Li5CrSi2O8 (C2)

The starting structure is that of Li5AlSi2O8 (C2), with Al replaced by Cr.

Method
VASP relaxed the atoms and the lattice in PBE+U, with PBE PAW potentials (Li_sv, O, Si, Cr_pv), a 520 eV cutoff, Gaussian smearing of 0.05 eV, U = 3.7 eV on Cr d and 4×4×4 k-points along the computed cell's own vectors. r2SCAN was run once at that geometry, with no U, from the same starting spins. Its potential for Cr has the 3p shell in the core. The spins are collinear and spin–orbit coupling is left out, so no moment has an orbital part. An atom's moment is the part within a sphere round it, so the atoms' moments needn't add up to the cell's. In a test, such moments on V to Ni lay typically 0.2 to 0.4 μB from measured ordered moments.

Computing times, on virtual CPUs of a shared Intel Xeon server
Method | k-points | Work | Runs | Total CPU time
PBE+U (VASP) | 4×4×4 | 1 cell of 16 atoms, relaxed | 5 | 15 min
r2SCAN (VASP) | 4×4×4 | 1 cell of 16 atoms, fixed geometry | 1 | 7.9 min
A total includes any relaxation, mostly from another method's geometry, and further runs for band edges, spin states, other properties or references, whose cells and meshes can differ.

The PBE+U formation energy is against the pure elements, each relaxed by the same method but with no U on Cr. It includes the fitted corrections of Wang et al. (2021) that the Materials Project uses: −0.687 eV for each O and −1.999 eV for each Cr. In a test on known compounds, such values lay typically 0.05 eV per atom from measured enthalpies, and over 0.18 in one case of ten. It doesn't show whether the crystal is stable against other compounds.

Structure
The crystal is monoclinic, C2 (No. 5), with a = 7.313 Å, b = 7.714 Å, c = 6.178 Å, β = 91.0°. These and the sites are of the conventional cell, and the computed one has 16 atoms.

Element | Site | Position | Spin moment in PBE+U (μB) | Spin moment in r2SCAN (μB)
Li | 2a | 0, 0.3278, 0 | 0.00 | 0.00
Li | 2b | 0, 0.6969, 1/2 | 0.00 | 0.00
Li | 2a | 0, 0.6814, 0 | 0.00 | 0.00
Li | 4c | 0.3193, 0.4869, 0.2367 | 0.00 | 0.00
O | 4c | 0.0427, 0.1717, 0.2642 | −0.01 | 0.00
O | 4c | 0.0349, 0.8320, 0.2519 | 0.00 | 0.00
O | 4c | 0.3052, 0.0006, 0.0374 | 0.00 | 0.00
O | 4c | 0.1885, 0.4999, 0.5262 | 0.00 | 0.01
Si | 4c | 0.1768, 0.9931, 0.2480 | 0.01 | 0.01
Cr | 2b | 0, 0.3253, 1/2 | 2.91 | 2.83

Results
Net spin moment of the 16-atom cell: PBE+U gives 3.00 μB, r2SCAN gives 3.01 μB
Formation energy: PBE+U gives −2.679 eV/atom
Volume: PBE+U gives 10.89 Å³ per atom

In PBE+U the state given has parallel spins, and a gap at the computed k-points. Its spins started with sizes of 4 μB on Cr. The crystal was relaxed from a start with parallel spins. No other order was tried, so the true one is left open. The relaxation kept the symmetry of the atoms and their starting spins. Any distortions of under 0.02 Å were then averaged out.